Monoclinic La2Ag2Cu from first principles

La2Ag2Cu was modelled from La2Au2Cu (C2/m) by replacing Au by Ag.

The geometry is from r2SCAN (our DFT code, 500 eV cutoff) under symmetry constraints. Values from the hybrid HSE06 (our DFT code), PBEsol (our DFT code) and the machine-learned potential PET-MAD-S 1.6 follow a separate relaxation.

Computing times, on virtual CPUs of a shared AMD EPYC server
Method | k-points | One run
r2SCAN (our DFT code) | 8×8×3 | 1.8 min on 1 CPU
r2SCAN (GPAW) | 8×8×3 | not given
PBEsol (our DFT code) | 8×8×3 | 76 s on 1 CPU
r2SCAN+SOC (our DFT code) | 8×8×3 | 89 s on 4 CPUs
TASK (VASP) | 8×8×3 | not given
HSE06 (our DFT code) | 8×8×3 | 93 s on 8 CPUs
PET-MAD-S 1.6 | n/a | under 1 s on 1 CPU
One run is the wall time to compute the 10-atom cell from scratch, at fixed geometry with those k-points, plus any analysis of its bands, orbitals and charges, which differs between methods.

HSE06 tends to make a metal's bands too wide and its moments too large, so a GGA is often nearer to measurement. The density of states is a broadened average over interpolated bands, and can be 20% or more from the value at the Fermi level itself.

The crystal is monoclinic, C2/m (No. 12), with a = 10.741 Å, b = 4.454 Å, c = 11.495 Å, β = 114.8°. Its sites are Cu 4i (0.2789, 0, 0.6660); La 4i (0.0240, 0, 0.3474), 4i (0.1957, 0, 0.1200); Ag 4i (0.3514, 0, 0.4366), 4i (0.4838, 0, 0.1176).

At 0 K, PBEsol finds no imaginary vibration at the zone centre.

Property | r2SCAN | HSE06 | PBEsol | PET-MAD-S 1.6
Formation energy (eV/atom) | −0.233 | −0.245 | −0.208 | −0.247
Volume per atom (Å³) | 24.95 | 25.49 | 23.76 | 24.67
Bulk modulus (GPa) | n/a | n/a | n/a | 61
Density of states at E_F (states/eV per atom) | 0.76 | 0.57 | 0.79 | n/a
Highest phonon at Γ (cm⁻¹) | n/a | n/a | 175 | 169

It has no band gap in r2SCAN. It has none in HSE06 either.